Relaxed structures: Ni4BC

In Ni4BC, every Ni atom was replaced by Co, Pd or Pt. Each began in the structure of Ni4BC, and the atoms and the lattice relaxed within its symmetry.

Pd4BC (I422), held on the lattice of Ni4BC, relaxed in PBEsol (Quantum ESPRESSO):
{"group": "I422", "cell": {"a": 4.836, "c": 4.314}, "sites": [["B", "2b", 0, 0, 0.5], ["C", "2a", 0, 0, 0], ["Pd", "8j", 0.1719, 0.3281, 0.25]]}
